Crystal record: MoW2C (Cmcm)

MoW2C was derived from MoCr2C (Cmcm) by replacing Cr by W.

We optimised the atoms and lattice with plane-wave r2SCAN in VASP, keeping the symmetry. For comparison we relaxed it with PBEsol (GPAW) and the machine-learned potential PET-OMat-S.

Computing times, on virtual CPUs of a shared Intel Xeon server
Method | k-points | One run
r2SCAN (VASP) | 13×13×6 | not given
r2SCAN (GPAW) | 13×13×6 | 9.1 min on 8 CPUs
PBEsol (GPAW) | 13×13×6 | 3.2 min on 8 CPUs
SCAN (VASP) | 13×13×6 | not given
PET-OMat-S | n/a | under 1 s on 1 CPU
PBEsol+DMFT (w2dynamics) | 12×12×4 | not given
One run is the wall time to compute the 8-atom cell from scratch, at fixed geometry with those k-points, plus any analysis of its bands, orbitals and charges, which differs between methods. DMFT's k-points and times are for primitive cells, which can have fewer atoms, and one run covers its bands and all the iterations of its loop.

A machine-learned potential finds that this structure, once disturbed, distorts and gains at least 6 meV per atom. The formation energy's elemental references include diamond-cubic C. The density of states is a broadened average over interpolated bands, and can be 20% or more from the value at the Fermi level itself.

The crystal is orthorhombic (Cmcm). Its primitive cell in extended XYZ format, in Å:
8
Lattice="1.4777 -4.6593 0 1.4777 4.6593 0 0 0 7.5468" pbc="T T T"
C 1.478 2.378 1.887
C 1.478 -2.378 5.66
W 1.478 -1.298 0.528
W 1.478 1.298 7.019
W 1.478 1.298 4.302
W 1.478 -1.298 3.245
Mo 1.478 -3.914 1.887
Mo 1.478 3.914 5.66

Property | Method and value
Formation energy (eV/atom) | r2SCAN gives 0.163, PBEsol gives 0.085, PET-OMat-S gives 0.143
Volume per atom (Å³) | r2SCAN gives 12.99, PBEsol gives 12.76, PET-OMat-S gives 13.09
Bulk modulus (GPa) | PET-OMat-S gives 298
Density of states at E_F (states/eV per atom) | r2SCAN gives 0.51, PBEsol gives 0.56

It has no band gap in r2SCAN, and the states at the Fermi level are mainly W d and Mo d. Dynamical mean-field theory (PBEsol+DMFT in w2dynamics; U = 3.2 eV and J = 0.53 eV on Mo d) describes the paramagnet at 600 K. Such results depend on U and J. The paramagnet is a Fermi liquid. It has a mass enhancement of 1.0 and no large unscreened d moment.

At 0 K, PET-OMat-S finds a vibration that is very soft or unstable. In r2SCAN it is unstable against its elements.